Computed properties of MgTa2O6 (P-421m)

This crystal was built from MgTa2O6 (P42/mnm) by rearranging the Mg and Ta atoms into a pattern of space group P-421m.

How was it computed?
We optimised the atoms and lattice with plane-wave PBEsol in VASP, keeping the symmetry. We then ran the hybrid HSE06@PBE (GPAW) on the result. For comparison we relaxed it with the machine-learned potential SevenNet-0.

Computing times, on virtual CPUs of a shared server
Method | k-points | One run
PBEsol (VASP) | 5×5×3 | not given
r2SCAN (GPAW) | 5×5×3 | 9.6 min on 8 CPUs
HSE06@PBE (GPAW) | 3×3×2 | 4.6 min on 6 CPUs
SevenNet-0 | n/a | under 1 s on 1 CPU
One run is the wall time to compute the 18-atom cell from scratch, at fixed geometry with those k-points, plus any analysis of its bands, orbitals and charges, which differs between methods.

The HSE06@PBE k-mesh misses a band edge, which was reached by a step of 0.22 eV along the PBEsol bands.

Where are the atoms?
The crystal is tetragonal, P-421m (No. 113), with a = 4.714 Å, c = 9.349 Å. Its sites are O 4e (0.203, 0.703, 0.233), 4e (0.302, 0.198, 0.078), 4e (0.301, 0.199, 0.404); Mg 2c (0, 1/2, 0.418); Ta 2c (0, 1/2, 0.087), 2c (1/2, 0, 0.268).

What does the calculation predict?
Band gap (eV): PBEsol gives 3.16, HSE06@PBE gives 5.04
Formation energy (eV/atom): PBEsol gives −2.935, SevenNet-0 gives −2.878
Volume per atom (Å³): PBEsol gives 11.54, SevenNet-0 gives 11.91
Bulk modulus (GPa): SevenNet-0 gives 165
Harmonic-mean electron mass (m_e): PBEsol gives 1.242
Harmonic-mean hole mass (m_e): PBEsol gives 2.16

In PBEsol the gap is indirect; the valence edge is mainly O p; the conduction edge is mainly Ta d.

What has been measured?
A sample of this composition has been made, with a cell that fits P42/mnm (quoted by Law et al., 2014).

What is known of its stability?
At 0 K, SevenNet-0 finds no imaginary vibration in a supercell of 72 atoms. In PBEsol another ordering, of space group P42/mnm, lies 22 meV/atom lower.